Relaxed structures: ZrO2

Biaxial strain was applied to ZrO2 in the (001) plane. Positive strain is tensile. The atoms and the rest of the lattice relaxed, so that the only stress is the imposed one.

ZrO2 (P42/mnm), -1% biaxial strain in the (001) plane, relaxed in PBEsol (VASP):
{"group": "P4_2/mnm", "cell": {"a": 4.805, "c": 3.265}, "sites": [["O", "4f", 0.194, 0.806, 0.5], ["Zr", "2a", 0, 0, 0]]}

ZrO2 (P42/mnm), -0.5% biaxial strain in the (001) plane, relaxed in PBEsol (VASP):
{"group": "P4_2/mnm", "cell": {"a": 4.829, "c": 3.254}, "sites": [["O", "4f", 0.1942, 0.8058, 0.5], ["Zr", "2a", 0, 0, 0]]}

ZrO2 (P42/mnm), +0.5% biaxial strain in the (001) plane, relaxed in PBEsol (VASP):
{"group": "P4_2/mnm", "cell": {"a": 4.878, "c": 3.233}, "sites": [["O", "4f", 0.1944, 0.8056, 0.5], ["Zr", "2a", 0, 0, 0]]}

ZrO2 (P42/mnm), +1% biaxial strain in the (001) plane, relaxed in PBEsol (VASP):
{"group": "P4_2/mnm", "cell": {"a": 4.902, "c": 3.223}, "sites": [["O", "4f", 0.1945, 0.8055, 0.5], ["Zr", "2a", 0, 0, 0]]}

ZrO2 (P42/mnm), +1% biaxial strain in the (001) plane, other dimensions held, relaxed in PBEsol (VASP):
{"group": "P4_2/mnm", "cell": {"a": 4.902, "c": 3.243}, "sites": [["O", "4f", 0.1942, 0.8058, 0.5], ["Zr", "2a", 0, 0, 0]]}
